Relaxed structures from a DFT study of interstitial Ta in TiO2 (I41/amd)

They can include metastable forms and reference structures, such as a clean host or a free molecule. Learned potentials proposed many of the starting structures, and made any amorphous part.

A periodic cell (O48TaTi24, charge +3), relaxed in r2SCAN:
73
Lattice="0 0 9.58 -7.5551 7.5551 0 -9.4438 -1.8888 4.79" pbc="T T T"
Ti -3.802 2.842 1.211
Ti -7.459 6.666 1.343
O -5.703 2.991 1.593
O -9.486 6.808 1.606
O -7.566 2.799 3.198
O -3.803 2.768 3.171
O -7.567 6.548 3.255
O -11.388 6.563 3.262
Ti -9.438 2.76 3.579
Ti -5.687 2.826 3.59
Ti -9.483 6.572 3.639
Ti -5.725 -0.945 3.673
O -9.582 0.903 4.02
O -5.692 0.937 4.016
O -1.903 0.931 4.029
O -13.281 4.708 4.014
O -9.442 4.689 3.971
O -5.635 4.705 4.012
O -9.372 -0.952 5.633
O -5.686 -0.951 5.616
O -13.173 2.811 5.555
O -9.443 2.8 5.576
O -5.592 2.821 5.587
O -9.449 6.577 5.567
Ti -1.92 0.937 5.908
Ti -13.242 4.697 5.947
Ti -9.409 4.655 5.898
Ti -5.564 4.713 5.947
Ti -9.466 0.929 6.036
Ti -5.691 0.959 5.998
O -11.346 0.907 6.416
O -7.554 0.978 6.414
O -15.083 4.632 6.428
O -11.332 4.716 6.363
O -7.519 4.687 6.357
O -3.726 0.957 6.48
O -5.561 4.591 7.936
O -9.417 4.653 7.942
O -5.688 0.924 7.99
O -9.464 0.964 8.004
O -13.275 4.672 7.984
O -1.912 0.373 8.296
Ti -11.464 4.631 8.263
Ti -7.384 4.6 8.258
Ti -11.377 0.95 8.379
Ti -7.59 0.92 8.405
Ti -3.884 0.968 8.41
Ti -15.118 4.71 8.451
O -7.59 -0.944 8.818
O -11.426 2.815 8.781
O -7.462 2.814 8.814
O -3.639 2.795 8.775
O -7.426 6.544 8.776
O -11.484 6.56 8.815
Ta -9.454 6.152 9.27
O -10.925 4.803 10.268
O -7.958 4.802 10.275
O -7.569 0.95 10.399
O -3.94 0.948 10.416
O -11.361 0.956 10.39
O -15.203 4.723 10.399
Ti -11.279 2.846 10.745
Ti -7.628 -0.939 10.789
Ti -7.577 2.844 10.774
Ti -11.501 6.685 10.912
O -13.151 3.01 11.137
O -5.771 -1.042 11.228
O -9.431 2.728 11.196
O -9.547 -0.894 11.283
O -11.308 2.875 12.736
O -7.599 -0.929 12.806
Ti -9.399 -0.936 13.219
Ti -13.137 2.828 13.17

A periodic cell (O48TaTi24, charge +1), relaxed in r2SCAN:
73
Lattice="0 0 9.58 -7.5551 7.5551 0 -9.4438 -1.8888 4.79" pbc="T T T"
Ti -3.739 2.851 1.204
Ti -7.416 6.694 1.239
O -9.453 6.486 1.519
O -5.602 2.763 1.624
O -7.562 2.816 3.165
O -3.762 2.848 3.212
O -11.335 6.614 3.174
O -7.572 6.621 3.172
Ti -5.702 -0.946 3.626
Ti -9.426 2.749 3.628
Ti -5.636 2.82 3.626
Ti -9.465 6.695 3.638
O -9.453 0.927 3.967
O -5.678 0.948 4.009
O -1.886 0.967 3.975
O -13.189 4.73 3.996
O -9.437 4.729 3.972
O -5.694 4.72 3.988
O -9.431 2.822 5.544
O -9.461 -0.919 5.595
O -5.637 -0.932 5.587
O -13.223 2.845 5.589
O -5.71 2.827 5.587
O -9.47 6.628 5.555
Ti -9.444 4.726 5.845
Ti -9.428 0.931 6.005
Ti -5.671 0.945 6.001
Ti -1.914 0.969 6.008
Ti -13.196 4.732 5.965
Ti -5.697 4.714 5.972
O -7.553 0.941 6.402
O -11.309 0.99 6.401
O -3.785 0.972 6.395
O -11.286 4.732 6.374
O -7.6 4.738 6.367
O -15.056 4.813 6.384
O -5.628 4.794 7.948
O -9.435 0.949 7.97
O -5.671 0.92 7.987
O -1.912 0.962 7.973
O -13.259 4.698 7.953
O -9.445 4.681 8.146
Ti -11.395 4.726 8.335
Ti -7.483 4.694 8.334
Ti -7.54 0.932 8.384
Ti -3.77 0.939 8.388
Ti -11.31 0.992 8.37
Ti -15.099 4.721 8.413
O -7.573 -0.951 8.811
O -11.318 2.837 8.818
O -7.526 2.817 8.812
O -3.793 2.842 8.801
O -11.316 6.616 8.822
O -7.657 6.596 8.84
Ta -9.437 4.752 10.157
O -11.284 0.926 10.382
O -7.611 0.921 10.397
O -3.736 0.97 10.386
O -15.092 4.708 10.375
O -11.5 4.723 10.462
O -7.384 4.721 10.455
Ti -7.609 -0.966 10.791
Ti -7.402 2.737 10.797
Ti -11.475 2.757 10.808
Ti -11.489 6.709 10.808
O -9.431 3.018 11.07
O -9.471 -0.995 11.2
O -5.737 -0.854 11.211
O -13.269 2.734 11.171
O -11.318 2.845 12.742
O -7.584 -1.004 12.801
Ti -9.464 -1 13.169
Ti -13.219 2.82 13.203

A periodic cell (O48TaTi24, charge +5), relaxed in r2SCAN:
73
Lattice="0 0 9.58 -7.5551 7.5551 0 -9.4438 -1.8888 4.79" pbc="T T T"
Ti -3.692 2.883 1.209
Ti -7.347 6.789 1.2
O -9.45 6.489 1.502
O -5.582 2.794 1.608
O -7.556 2.764 3.14
O -11.336 6.677 3.135
O -7.581 6.664 3.123
O -3.759 2.869 3.205
Ti -5.721 -0.918 3.617
Ti -9.406 2.712 3.603
Ti -5.619 2.811 3.616
Ti -9.492 6.729 3.611
O -9.437 4.726 3.923
O -9.462 0.912 3.968
O -5.663 0.947 4.004
O -1.872 0.98 3.972
O -13.142 4.735 3.993
O -5.732 4.717 3.992
O -9.423 2.829 5.522
O -9.484 6.613 5.53
O -9.48 -0.899 5.595
O -5.622 -0.94 5.585
O -5.727 2.832 5.584
O -13.166 2.853 5.577
Ti -9.439 4.719 5.777
Ti -5.713 4.693 5.913
Ti -13.175 4.752 5.915
Ti -5.668 0.947 5.999
Ti -1.926 0.921 6.013
Ti -9.407 0.968 6.015
O -7.55 0.923 6.395
O -11.298 0.986 6.407
O -3.785 0.993 6.395
O -15.035 4.76 6.361
O -11.243 4.726 6.464
O -7.645 4.72 6.471
O -1.912 0.849 7.975
O -5.669 0.936 7.977
O -9.426 1.023 7.975
O -13.293 4.704 7.971
O -5.596 4.754 7.973
Ti -11.546 4.744 8.317
Ti -7.34 4.697 8.325
Ti -7.542 0.928 8.368
Ti -11.305 0.984 8.357
Ti -3.792 0.964 8.365
Ti -15.184 4.736 8.417
O -9.448 4.722 8.486
O -7.575 -0.948 8.794
O -7.458 2.842 8.84
O -3.756 2.841 8.793
O -11.386 2.862 8.841
O -11.429 6.602 8.839
O -7.51 6.586 8.846
Ta -9.443 4.726 10.346
O -11.299 0.903 10.381
O -7.608 0.897 10.383
O -3.727 0.992 10.383
O -15.187 4.7 10.362
O -11.382 4.726 10.472
O -7.509 4.715 10.474
Ti -7.643 -0.996 10.783
Ti -4.002 -0.756 10.787
Ti -7.334 2.645 10.796
Ti -11.542 2.659 10.775
O -9.434 2.965 11.08
O -9.481 -0.966 11.199
O -5.754 -0.901 11.185
O -13.298 2.797 11.152
O -11.313 2.785 12.701
O -7.578 -0.991 12.783
Ti -9.476 -0.986 13.149
Ti -13.148 2.823 13.214

A periodic cell (O48TaTi24, charge +4, atomic moments summing to 0.9 μB), relaxed in r2SCAN:
73
Lattice="0 0 9.58 -7.5551 7.5551 0 -9.4438 -1.8888 4.79" pbc="T T T"
Ti -3.806 2.832 1.214
Ti -7.4 6.656 1.344
O -5.703 2.995 1.593
O -9.482 6.792 1.56
O -7.562 2.799 3.197
O -3.803 2.767 3.17
O -11.384 6.58 3.231
O -7.579 6.577 3.234
Ti -9.424 2.776 3.589
Ti -5.682 2.821 3.589
Ti -9.492 6.57 3.639
Ti -5.739 -0.94 3.684
O -9.578 0.916 4.023
O -5.69 0.935 4.015
O -1.91 0.925 4.029
O -13.252 4.709 4.018
O -9.431 4.696 3.984
O -5.635 4.705 4.018
O -9.333 -0.962 5.625
O -5.691 -0.957 5.615
O -13.152 2.804 5.561
O -9.448 2.805 5.587
O -5.592 2.818 5.589
O -9.458 6.578 5.563
Ti -1.929 0.94 5.912
Ti -13.218 4.689 5.936
Ti -9.4 4.657 5.917
Ti -5.554 4.698 5.949
Ti -9.466 0.93 6.038
Ti -5.695 0.959 6.001
O -11.346 0.872 6.413
O -7.554 0.978 6.416
O -15.064 4.574 6.426
O -11.332 4.685 6.388
O -7.521 4.656 6.386
O -3.732 0.961 6.475
O -5.693 0.907 7.991
O -9.467 0.959 8.002
O -5.552 4.617 7.961
O -13.292 4.732 8.008
O -9.43 4.733 7.966
O -1.907 0.44 8.296
Ti -11.522 4.588 8.279
Ti -7.338 4.572 8.274
Ti -11.376 0.924 8.372
Ti -7.593 0.908 8.401
Ti -3.89 0.991 8.402
Ti -15.145 4.702 8.481
O -7.483 6.556 8.75
O -7.614 -0.951 8.824
O -11.422 2.804 8.774
O -7.478 2.806 8.808
O -3.642 2.802 8.775
O -11.403 6.568 8.782
Ta -9.445 6.211 9.252
O -10.958 4.806 10.242
O -7.929 4.81 10.252
O -7.563 0.947 10.402
O -3.974 0.933 10.405
O -11.357 0.954 10.389
O -15.225 4.714 10.403
Ti -7.662 -0.934 10.79
Ti -11.271 2.832 10.75
Ti -7.574 2.836 10.778
Ti -11.559 6.671 10.912
O -13.152 2.997 11.145
O -5.785 -1.071 11.215
O -9.428 2.746 11.197
O -9.548 -0.886 11.278
O -11.296 2.881 12.734
O -7.595 -0.933 12.803
Ti -9.399 -0.903 13.22
Ti -13.108 2.829 13.178

A periodic cell (O48TaTi24, charge +5), relaxed in r2SCAN:
73
Lattice="0 0 9.58 -7.5551 7.5551 0 -9.4438 -1.8888 4.79" pbc="T T T"
Ti -3.663 2.858 1.192
Ti -7.444 6.747 1.164
O -9.455 6.283 1.384
O -5.559 2.798 1.592
O -7.541 2.771 3.147
O -11.31 6.641 3.121
O -7.636 6.665 3.104
O -3.733 2.934 3.208
Ti -5.703 -0.913 3.591
Ti -9.389 2.779 3.642
Ti -5.581 2.814 3.612
Ti -9.496 6.631 3.646
O -9.443 0.938 3.99
O -5.622 0.949 3.987
O -1.888 0.947 3.98
O -13.204 4.73 3.975
O -9.433 4.706 4.034
O -5.77 4.722 3.973
O -9.565 -0.923 5.57
O -5.659 -0.939 5.572
O -13.187 2.845 5.562
O -9.426 2.833 5.581
O -5.66 2.831 5.562
O -9.473 6.59 5.556
Ti -13.262 4.749 5.887
Ti -9.458 4.701 5.945
Ti -5.684 4.701 5.868
Ti -9.408 0.944 6.003
Ti -5.665 0.946 5.99
Ti -1.92 0.897 6.009
O -7.55 0.921 6.385
O -3.789 0.926 6.404
O -11.29 1.003 6.42
O -11.334 4.732 6.428
O -7.579 4.721 6.434
O -15.107 4.778 6.358
O -1.898 0.824 7.969
O -9.424 0.938 7.977
O -5.682 1.066 7.979
O -13.356 4.608 7.964
O -5.555 4.611 7.967
O -9.459 4.832 8.217
Ti -7.28 4.739 8.278
Ti -11.627 4.755 8.274
Ti -11.284 0.935 8.379
Ti -7.55 0.951 8.364
Ti -3.793 0.95 8.359
Ti -15.244 4.757 8.396
O -7.557 -0.936 8.77
O -3.68 2.825 8.793
O -11.526 6.601 8.793
O -7.42 6.598 8.787
O -11.171 2.899 8.879
O -7.692 2.903 8.875
Ta -9.441 4.54 10.091
O -15.205 4.717 10.348
O -11.386 0.893 10.383
O -7.519 0.909 10.365
O -3.674 0.957 10.384
O -11.358 4.728 10.411
O -7.525 4.725 10.42
Ti -7.612 -0.985 10.772
Ti -11.531 2.655 10.797
Ti -7.318 2.656 10.824
Ti -11.496 6.739 10.771
O -13.279 2.884 11.134
O -9.426 2.933 11.111
O -9.469 -0.91 11.175
O -5.715 -0.947 11.175
O -11.295 2.8 12.71
O -7.561 -0.934 12.758
Ti -9.464 -0.945 13.131
Ti -13.126 2.816 13.225

A periodic cell (O48TaTi24, charge +4, atomic moments summing to 0.9 μB), relaxed in r2SCAN:
73
Lattice="0 0 9.58 -7.5551 7.5551 0 -9.4438 -1.8888 4.79" pbc="T T T"
Ti -7.573 6.436 1.064
Ti -3.781 2.834 1.172
O -5.658 2.754 1.603
O -9.428 6.527 1.596
O -3.785 2.712 3.189
O -7.565 2.809 3.151
O -11.35 6.696 3.163
O -7.553 6.519 3.303
Ti -9.464 2.826 3.492
Ti -5.655 -0.997 3.585
Ti -5.689 2.704 3.572
Ti -9.553 6.461 3.56
O -1.55 0.933 3.767
O -9.525 4.686 3.946
O -9.465 0.931 3.964
O -5.72 0.889 4.009
O -5.604 4.597 3.983
O -13.205 4.703 3.977
O -9.331 2.906 5.532
O -9.517 6.647 5.497
O -5.653 -0.983 5.559
O -13.348 2.835 5.575
O -5.777 2.766 5.597
O -9.548 -0.936 5.706
Ti -9.477 1.124 5.869
Ti -5.684 0.876 5.978
Ti -1.924 0.954 6.009
Ti -5.662 4.614 6.011
Ti -13.232 4.706 5.969
Ti -9.474 4.772 5.981
O -3.792 0.942 6.359
O -11.329 1.074 6.383
O -11.348 4.698 6.364
O -7.56 4.806 6.354
O -7.61 0.742 6.47
O -15.185 4.891 6.488
Ta -9.265 -0.993 7.644
O -1.885 0.931 7.916
O -9.449 4.739 7.935
O -5.668 4.686 7.947
O -5.63 0.94 7.982
O -9.442 0.955 8.029
O -13.194 4.691 7.963
Ti -7.552 4.738 8.284
Ti -3.751 0.964 8.383
Ti -11.436 1.088 8.366
Ti -7.409 1.111 8.413
Ti -14.956 4.471 8.436
Ti -11.305 4.763 8.374
O -7.67 -0.976 8.716
O -7.572 2.866 8.719
O -7.557 6.621 8.745
O -3.745 2.83 8.784
O -11.342 2.864 8.769
O -11.321 6.617 8.769
O -11.379 0.898 10.296
O -7.505 0.909 10.325
O -3.71 0.942 10.347
O -7.484 4.634 10.319
O -15.039 4.687 10.334
O -11.345 4.712 10.357
Ti -11.313 6.623 10.733
Ti -7.493 -0.999 10.809
Ti -11.36 2.845 10.769
Ti -7.536 2.786 10.799
O -9.448 2.796 11.142
O -9.43 -0.956 11.175
O -5.651 -0.962 11.154
O -13.226 2.775 11.164
O -7.552 -0.977 12.74
O -11.345 2.809 12.738
Ti -9.432 -0.939 13.078
Ti -13.224 2.818 13.161

A periodic cell (O96TaTi48, charge +3), relaxed in r2SCAN:
145
Lattice="0 -7.5551 9.58 0 7.5551 9.58 -11.3326 -7.5551 0" pbc="T T T"
O -3.381 -2.736 0.683
Ti -7.529 -4.718 1.186
Ti -11.19 -8.434 1.347
O -5.621 -4.589 1.576
O -1.883 -0.764 1.596
O -7.519 -4.765 3.169
O -3.757 -4.687 3.171
O -11.292 -8.515 3.255
O -3.803 -0.959 3.257
Ti -9.408 -4.737 3.572
Ti -5.641 -4.715 3.581
Ti -1.885 -0.946 3.636
Ti -9.359 -8.508 3.652
Ti -5.736 -0.955 3.651
O -9.425 -6.614 3.994
O -5.601 -6.604 4.001
O -5.69 -2.843 4.014
O -1.88 -2.833 3.979
O -1.878 0.933 3.995
O -9.426 -8.498 5.602
O -9.409 -4.725 5.566
O -5.614 -4.733 5.579
O -1.882 -4.733 5.584
O -5.666 -0.946 5.6
O -1.881 -0.946 5.567
O -1.882 2.809 5.566
Ti -9.356 -2.837 5.92
Ti -9.466 -10.399 5.98
Ti -9.427 -6.601 5.978
Ti -5.657 -6.607 5.975
Ti -5.627 -2.851 5.979
Ti -1.879 -2.854 5.978
Ti -1.879 0.937 6
O -11.305 -2.865 6.345
O -11.322 -6.608 6.394
O -7.525 -6.61 6.384
O -7.509 -2.824 6.372
O -3.754 -2.826 6.392
O -0.008 -2.827 6.391
O -3.769 0.947 6.394
O -3.699 -6.588 6.472
O -9.358 -2.869 7.935
O -1.879 4.675 7.943
O -9.471 -10.432 7.978
O -9.432 -6.621 7.962
O -5.668 -6.603 7.981
O -5.625 -2.876 7.978
O -1.881 -2.8 7.966
O -5.662 0.931 7.962
O -1.879 0.984 7.984
Ti -11.169 -2.936 8.248
O -1.881 -7.155 8.282
Ti -7.612 -10.398 8.384
Ti -11.319 -6.63 8.375
Ti -7.58 -6.616 8.387
Ti -3.869 -6.574 8.404
Ti -7.483 -2.84 8.386
Ti -3.748 -2.827 8.386
Ti -0.016 -2.835 8.388
Ti -7.514 0.941 8.385
Ti -3.773 0.931 8.372
O -11.322 -8.496 8.789
O -7.56 -8.504 8.786
O -3.901 -8.543 8.777
O -11.229 -4.727 8.793
O -7.548 -4.732 8.786
O -3.663 -4.741 8.781
O -0.099 -4.746 8.782
O -11.194 -0.991 8.767
O -7.536 -0.948 8.785
O -3.77 -0.937 8.789
O -3.869 2.83 8.79
O -0.38 4.821 10.265
O -11.222 -14.17 10.397
O -7.614 -10.391 10.356
O -11.322 -6.587 10.374
O -7.573 -6.615 10.373
O -3.875 -6.609 10.4
O -7.485 -2.834 10.356
O -3.761 -2.834 10.364
O -0.001 -2.839 10.365
O -7.52 0.943 10.371
O -3.77 0.972 10.373
Ti -11.312 -12.265 10.8
Ti -7.602 -8.508 10.768
Ti -7.565 -4.719 10.766
Ti -3.784 -4.701 10.799
Ti -7.494 -0.949 10.767
Ti -3.762 -0.928 10.768
Ti 0.001 -0.936 10.769
Ti -0.02 2.845 10.764
Ti -3.742 2.851 10.764
Ti -3.907 -8.424 10.922
O -9.421 -12.266 11.177
O -5.731 -8.616 11.219
O -9.463 -8.495 11.187
O -1.879 -4.778 11.178
O -5.672 -4.707 11.177
O -9.472 -4.589 11.158
O -9.364 -1.055 11.219
O -5.632 -0.937 11.184
O -1.88 -0.932 11.172
O -1.88 2.743 11.197
O -7.572 -4.765 12.749
O -11.315 -12.283 12.762
O -7.588 -8.465 12.783
O -3.777 -4.727 12.76
O -3.753 -0.963 12.76
O -0.009 -0.961 12.76
O -7.507 -0.91 12.782
O -0.001 2.864 12.752
Ti -1.881 -4.777 13.134
Ti -1.881 -0.981 13.149
Ti -9.463 -8.487 13.179
Ti -9.449 -4.713 13.164
Ti -5.684 -4.739 13.154
Ti -5.632 -0.935 13.176
Ti -1.877 2.847 13.17
O -1.879 -2.864 13.547
O -9.403 -10.391 13.556
O -9.492 -6.602 13.581
O -5.668 -6.616 13.573
O -9.407 -2.84 13.594
O -5.69 -2.838 13.557
O -1.881 0.929 13.593
O -5.682 -4.728 15.145
O -1.879 -0.983 15.146
O -9.471 -8.492 15.161
O -9.479 -4.73 15.158
O -5.625 -0.939 15.159
Ti -1.875 -2.887 15.467
Ti -5.732 -2.84 15.502
Ti -1.881 0.906 15.475
Ti -9.44 -6.603 15.554
Ti -5.667 -6.606 15.559
O -3.787 -2.86 15.927
O -7.569 -6.609 15.962
O -7.584 -2.827 15.952
O -0.063 0.969 16.051
O -5.736 -2.865 17.517
O -9.426 -6.602 17.56
Ti -3.926 -2.932 17.829
Ti -11.225 -6.581 17.985
O -7.544 -4.731 18.364
Ta -1.88 -1.372 18.834

A periodic cell (O96TaTi48, charge +4, atomic moments summing to 0.9 μB), relaxed in r2SCAN:
145
Lattice="0 -7.5551 9.58 0 7.5551 9.58 -11.3326 -7.5551 0" pbc="T T T"
O -3.433 -2.724 0.662
Ti -7.531 -4.714 1.187
Ti -11.132 -8.441 1.348
O -1.885 -0.781 1.531
O -5.626 -4.587 1.575
O -11.296 -8.502 3.226
O -7.523 -4.764 3.171
O -3.76 -4.695 3.165
O -3.8 -0.947 3.223
Ti -9.411 -4.737 3.571
Ti -5.647 -4.711 3.577
Ti -1.883 -0.942 3.628
Ti -9.341 -8.504 3.666
Ti -5.759 -0.951 3.664
O -9.438 -6.611 3.99
O -5.603 -6.598 4.002
O -5.679 -2.838 4.01
O -1.882 -2.827 3.965
O -1.881 0.934 3.986
O -1.883 -0.942 5.544
O -9.417 -8.495 5.595
O -9.408 -4.721 5.571
O -5.622 -4.729 5.577
O -1.881 -4.721 5.575
O -5.676 -0.943 5.595
O -1.882 2.812 5.574
Ti -9.346 -2.832 5.913
Ti -9.473 -10.404 5.976
Ti -9.434 -6.591 5.977
Ti -5.667 -6.602 5.973
Ti -5.621 -2.854 5.974
Ti -1.88 -2.849 5.972
Ti -1.88 0.944 5.997
O -11.326 -6.618 6.392
O -7.53 -6.61 6.383
O -11.306 -2.898 6.371
O -7.509 -2.824 6.38
O -3.753 -2.816 6.39
O -0.011 -2.814 6.39
O -3.769 0.937 6.392
O -3.703 -6.566 6.462
O -9.482 -10.431 7.976
O -9.44 -6.608 7.96
O -5.677 -6.607 7.98
O -5.615 -2.877 7.976
O -9.347 -2.836 7.963
O -1.882 -2.79 7.961
O -5.657 0.941 7.959
O -1.881 0.973 7.979
O -1.882 4.759 7.964
O -1.879 -7.071 8.276
Ti -11.114 -2.966 8.259
Ti -7.647 -10.389 8.397
Ti -11.325 -6.642 8.37
Ti -7.589 -6.607 8.387
Ti -3.88 -6.539 8.385
Ti -7.449 -2.835 8.398
Ti -3.74 -2.821 8.389
Ti -0.027 -2.823 8.39
Ti -7.507 0.949 8.388
Ti -3.77 0.915 8.367
O -3.825 -8.528 8.727
O -11.265 -0.976 8.716
O -11.323 -8.494 8.798
O -7.588 -8.496 8.788
O -11.255 -4.732 8.783
O -7.552 -4.724 8.785
O -3.663 -4.73 8.783
O -0.101 -4.73 8.783
O -7.513 -0.941 8.788
O -3.773 -0.938 8.797
O -3.845 2.824 8.78
O -0.333 4.835 10.239
O -11.193 -14.18 10.38
O -7.636 -10.386 10.359
O -11.326 -6.586 10.375
O -7.576 -6.608 10.374
O -3.904 -6.625 10.382
O -7.461 -2.831 10.36
O -3.759 -2.836 10.369
O -0.008 -2.837 10.369
O -7.523 0.948 10.373
O -3.769 0.971 10.373
Ti -11.313 -12.265 10.805
Ti -7.637 -8.497 10.761
Ti -7.564 -4.716 10.768
Ti -3.786 -4.707 10.803
Ti -7.467 -0.942 10.759
Ti -3.757 -0.931 10.778
Ti -0.014 -0.936 10.781
Ti -3.744 2.842 10.771
Ti -0.021 2.836 10.771
Ti -3.97 -8.44 10.926
O -9.425 -12.265 11.181
O -5.756 -8.627 11.207
O -9.476 -8.49 11.196
O -1.882 -4.804 11.178
O -5.671 -4.709 11.181
O -9.472 -4.583 11.155
O -9.342 -1.072 11.208
O -5.625 -0.932 11.196
O -1.884 -0.93 11.183
O -1.882 2.777 11.187
O -0.005 2.859 12.746
O -11.319 -12.268 12.761
O -7.595 -8.455 12.786
O -7.574 -4.762 12.752
O -3.778 -4.712 12.761
O -3.751 -0.965 12.769
O -0.014 -0.965 12.77
O -7.503 -0.896 12.787
Ti -1.881 -4.776 13.135
Ti -9.475 -8.48 13.188
Ti -9.448 -4.708 13.161
Ti -5.685 -4.74 13.154
Ti -1.885 -0.977 13.164
Ti -5.625 -0.925 13.187
Ti -1.88 2.855 13.168
O -9.397 -10.388 13.564
O -9.492 -6.597 13.582
O -5.66 -6.614 13.569
O -1.881 -2.86 13.566
O -9.418 -2.835 13.59
O -5.7 -2.834 13.564
O -1.883 0.933 13.596
O -5.685 -4.722 15.149
O -9.487 -8.491 15.166
O -9.475 -4.726 15.157
O -1.882 -0.975 15.163
O -5.611 -0.938 15.166
Ti -1.879 -2.883 15.478
Ti -5.744 -2.834 15.495
Ti -1.879 0.917 15.475
Ti -9.43 -6.6 15.553
Ti -5.664 -6.595 15.557
O -7.565 -6.608 15.962
O -3.791 -2.896 15.953
O -7.586 -2.828 15.961
O -0.057 0.989 16.041
O -5.748 -2.828 17.545
O -9.416 -6.603 17.559
Ti -3.981 -2.965 17.841
Ti -11.213 -6.54 17.966
O -7.54 -4.723 18.364
Ta -1.877 -1.302 18.78

A periodic cell (O48TaTi24, charge +3), relaxed in r2SCAN:
73
Lattice="0 0 9.58 -7.5551 7.5551 0 -9.4438 -1.8888 4.79" pbc="T T T"
Ti -3.763 2.927 1.182
Ti -7.458 6.746 1.193
O -9.445 6.695 1.467
O -5.656 2.929 1.567
O -11.268 6.442 3.085
O -7.557 2.751 3.16
O -3.783 2.863 3.153
O -7.561 6.606 3.161
Ti -5.651 -0.959 3.582
Ti -5.664 2.814 3.584
Ti -9.418 2.688 3.687
Ti -9.425 6.711 3.699
O -9.382 4.696 3.928
O -9.531 0.856 4.027
O -5.573 0.919 3.974
O -1.913 0.998 4.025
O -13.239 4.732 3.993
O -5.694 4.698 3.996
O -13.151 2.857 5.545
O -5.668 -0.956 5.573
O -9.342 -0.935 5.608
O -9.381 2.798 5.628
O -5.684 2.81 5.559
O -9.393 6.605 5.632
Ti -9.428 0.938 6.045
Ti -5.66 0.931 5.968
Ti -1.884 0.906 6.043
Ti -13.233 4.743 5.976
Ti -9.452 4.698 6.002
Ti -5.682 4.675 5.965
O -11.324 0.924 6.39
O -7.533 0.927 6.394
O -3.769 0.939 6.39
O -15.092 4.613 6.382
O -11.321 4.728 6.376
O -7.553 4.707 6.418
O -1.877 0.854 7.99
O -9.435 0.961 7.99
O -5.655 0.973 7.966
O -13.222 4.718 7.965
O -9.453 4.711 7.953
O -5.648 4.69 7.978
Ti -11.347 0.943 8.324
Ti -7.527 0.904 8.349
Ti -3.774 1.013 8.328
Ti -11.357 4.742 8.31
Ti -7.53 4.694 8.323
Ti -15.122 4.683 8.387
O -3.678 2.871 8.741
O -7.549 -0.963 8.768
O -11.389 2.841 8.793
O -7.507 2.851 8.829
O -11.4 6.617 8.791
O -7.482 6.555 8.837
O -11.352 0.894 10.399
O -7.501 0.879 10.36
O -3.845 1.031 10.353
O -15.142 4.688 10.36
O -11.169 4.727 10.415
O -7.881 4.702 10.556
Ti -3.904 -0.736 10.696
Ti -11.453 2.652 10.705
Ti -7.573 -1.021 10.757
Ti -7.458 2.649 10.757
O -9.443 2.751 11.076
O -13.245 2.851 11.147
O -5.677 -0.982 11.163
O -9.429 -0.945 11.195
Ta -9.571 4.726 11.5
O -11.278 3.004 12.665
O -7.532 -0.95 12.758
Ti -9.41 -0.988 13.143
Ti -13.198 2.877 13.147
